Relaxed structures: TaW3S8

Hydrostatic pressure was applied to TaW3S8. The atoms and the lattice relaxed at each pressure.

TaW3S8 (Pmm2), at 2 GPa, relaxed in r2SCAN+D3(BJ) (VASP):
{"group": "Pmm2", "cell": {"a": 3.193, "b": 11.967, "c": 5.535}, "sites": [["S", "2g", 0, 0.1293, 0.1706], ["S", "2g", 0, 0.3708, 0.8334], ["S", "2h", 0.5, 0.1318, 0.6631], ["S", "2h", 0.5, 0.3708, 0.3334], ["Ta", "1a", 0, 0, 0.8296], ["W", "1b", 0, 0.5, 0.1667], ["W", "1c", 0.5, 0, 0.3359], ["W", "1d", 0.5, 0.5, 0.6667]]}

TaW3S8 (Pmm2), at 2 GPa, relaxed in PBE+D3(BJ) (VASP):
{"group": "Pmm2", "cell": {"a": 3.174, "b": 11.756, "c": 5.503}, "sites": [["S", "2g", 0, 0.1332, 0.1706], ["S", "2g", 0, 0.3673, 0.8334], ["S", "2h", 0.5, 0.1353, 0.6628], ["S", "2h", 0.5, 0.3673, 0.3335], ["Ta", "1a", 0, 0, 0.8307], ["W", "1b", 0, 0.5, 0.1668], ["W", "1c", 0.5, 0, 0.335], ["W", "1d", 0.5, 0.5, 0.6668]]}

TaW3S8 (Pmm2), at 4 GPa, relaxed in r2SCAN+D3(BJ) (VASP):
{"group": "Pmm2", "cell": {"a": 3.177, "b": 11.768, "c": 5.508}, "sites": [["S", "2g", 0, 0.1317, 0.1705], ["S", "2g", 0, 0.3686, 0.8334], ["S", "2h", 0.5, 0.1341, 0.6631], ["S", "2h", 0.5, 0.3685, 0.3335], ["Ta", "1a", 0, 0, 0.8298], ["W", "1b", 0, 0.5, 0.1668], ["W", "1c", 0.5, 0, 0.3357], ["W", "1d", 0.5, 0.5, 0.6667]]}

TaW3S8 (Pmm2), at 4 GPa, relaxed in PBE+D3(BJ) (VASP):
{"group": "Pmm2", "cell": {"a": 3.157, "b": 11.585, "c": 5.473}, "sites": [["S", "2g", 0, 0.1354, 0.1705], ["S", "2g", 0, 0.3652, 0.8335], ["S", "2h", 0.5, 0.1375, 0.6628], ["S", "2h", 0.5, 0.3651, 0.3336], ["Ta", "1a", 0, 0, 0.8309], ["W", "1b", 0, 0.5, 0.1668], ["W", "1c", 0.5, 0, 0.3348], ["W", "1d", 0.5, 0.5, 0.6668]]}

TaW3S8 (Pmm2), at 8 GPa, relaxed in r2SCAN+D3(BJ) (VASP):
{"group": "Pmm2", "cell": {"a": 3.148, "b": 11.496, "c": 5.458}, "sites": [["S", "2g", 0, 0.1351, 0.1703], ["S", "2g", 0, 0.3653, 0.8335], ["S", "2h", 0.5, 0.1374, 0.6631], ["S", "2h", 0.5, 0.3652, 0.3335], ["Ta", "1a", 0, 0, 0.8303], ["W", "1b", 0, 0.5, 0.1668], ["W", "1c", 0.5, 0, 0.3352], ["W", "1d", 0.5, 0.5, 0.6668]]}

TaW3S8 (Pmm2), at 8 GPa, relaxed in PBE+D3(BJ) (VASP):
{"group": "Pmm2", "cell": {"a": 3.127, "b": 11.347, "c": 5.421}, "sites": [["S", "2g", 0, 0.1386, 0.1704], ["S", "2g", 0, 0.3621, 0.8334], ["S", "2h", 0.5, 0.1406, 0.6629], ["S", "2h", 0.5, 0.362, 0.3335], ["Ta", "1a", 0, 0, 0.8313], ["W", "1b", 0, 0.5, 0.1667], ["W", "1c", 0.5, 0, 0.3346], ["W", "1d", 0.5, 0.5, 0.6668]]}
